Relaxed structures: SnZnSeTe

Biaxial strain was applied to SnZnSeTe in the (001) plane. Positive strain is tensile. Indices refer to the conventional cell of the ordered crystal (Pm). The atoms and the rest of the lattice relaxed, so that the only stress is the imposed one.

SnZnSeTe (Pm), relaxed in r2SCAN (VASP):
{"group": "Pm", "cell": {"a": 4.522, "b": 4.23, "c": 6.493, "beta": 101.09}, "sites": [["Se", "1a", 0.1257, 0, 0.4463], ["Sn", "1b", 0.5379, 0.5, 0.4763], ["Te", "1b", 0.5635, 0.5, 0.9438], ["Zn", "1a", 0.8569, 0, 0.0916]]}

SnZnSeTe (Pm), relaxed in PBEsol (VASP):
{"group": "Pm", "cell": {"a": 4.265, "b": 4.195, "c": 6.312, "beta": 97.5}, "sites": [["Se", "1a", 0.1052, 0, 0.4543], ["Sn", "1b", 0.56, 0.5, 0.4682], ["Te", "1b", 0.5522, 0.5, 0.9464], ["Zn", "1a", 0.8666, 0, 0.0892]]}

SnZnSeTe (Pm), -1% biaxial strain in the (001) plane, relaxed in r2SCAN (VASP):
{"group": "Pm", "cell": {"a": 4.482, "b": 4.188, "c": 6.493, "beta": 100.47}, "sites": [["Se", "1a", 0.1215, 0, 0.4468], ["Sn", "1b", 0.5408, 0.5, 0.4763], ["Te", "1b", 0.5613, 0.5, 0.9433], ["Zn", "1a", 0.8604, 0, 0.0917]]}

SnZnSeTe (Pm), -1% biaxial strain in the (001) plane, relaxed in PBEsol (VASP):
{"group": "Pm", "cell": {"a": 4.223, "b": 4.153, "c": 6.312, "beta": 96.71}, "sites": [["Se", "1a", 0.0986, 0, 0.4545], ["Sn", "1b", 0.5637, 0.5, 0.4689], ["Te", "1b", 0.549, 0.5, 0.9465], ["Zn", "1a", 0.8727, 0, 0.0881]]}

SnZnSeTe (Pm), -2% biaxial strain in the (001) plane, relaxed in r2SCAN (VASP):
{"group": "Pm", "cell": {"a": 4.434, "b": 4.145, "c": 6.49, "beta": 99.72}, "sites": [["Se", "1a", 0.1165, 0, 0.4472], ["Sn", "1b", 0.5445, 0.5, 0.4763], ["Te", "1b", 0.559, 0.5, 0.9428], ["Zn", "1a", 0.8641, 0, 0.0917]]}

SnZnSeTe (Pm), -2% biaxial strain in the (001) plane, relaxed in PBEsol (VASP):
{"group": "Pm", "cell": {"a": 4.179, "b": 4.111, "c": 6.308, "beta": 95.8}, "sites": [["Se", "1a", 0.0914, 0, 0.4546], ["Sn", "1b", 0.5663, 0.5, 0.4698], ["Te", "1b", 0.5454, 0.5, 0.9474], ["Zn", "1a", 0.8809, 0, 0.0861]]}

SnZnSeTe (Pm), -3% biaxial strain in the (001) plane, relaxed in r2SCAN (VASP):
{"group": "Pm", "cell": {"a": 4.384, "b": 4.103, "c": 6.49, "beta": 98.95}, "sites": [["Se", "1a", 0.1116, 0, 0.4474], ["Sn", "1b", 0.5491, 0.5, 0.4768], ["Te", "1b", 0.5559, 0.5, 0.9424], ["Zn", "1a", 0.8674, 0, 0.0913]]}

SnZnSeTe (Pm), -3% biaxial strain in the (001) plane, relaxed in PBEsol (VASP):
{"group": "Pm", "cell": {"a": 4.136, "b": 4.069, "c": 6.2, "beta": 93.81}, "sites": [["Se", "1a", 0.0644, 0, 0.4578], ["Sn", "1b", 0.5488, 0.5, 0.4757], ["Te", "1b", 0.5359, 0.5, 0.9592], ["Zn", "1a", 0.9349, 0, 0.0653]]}

SnZnSeTe (Pm), -3% biaxial strain in the (001) plane, other dimensions held, relaxed in r2SCAN (VASP):
{"group": "Pm", "cell": {"a": 4.392, "b": 4.103, "c": 6.489, "beta": 100.89}, "sites": [["Se", "1a", 0.1191, 0, 0.4479], ["Sn", "1b", 0.5537, 0.5, 0.4791], ["Te", "1b", 0.5473, 0.5, 0.9407], ["Zn", "1a", 0.8639, 0, 0.0903]]}

SnZnSeTe (Pm), -3% biaxial strain in the (001) plane, other dimensions held, relaxed in PBEsol (VASP):
{"group": "Pm", "cell": {"a": 4.137, "b": 4.069, "c": 6.308, "beta": 97.26}, "sites": [["Se", "1a", 0.0908, 0, 0.4559], ["Sn", "1b", 0.5686, 0.5, 0.4742], ["Te", "1b", 0.5299, 0.5, 0.9488], ["Zn", "1a", 0.8948, 0, 0.0791]]}
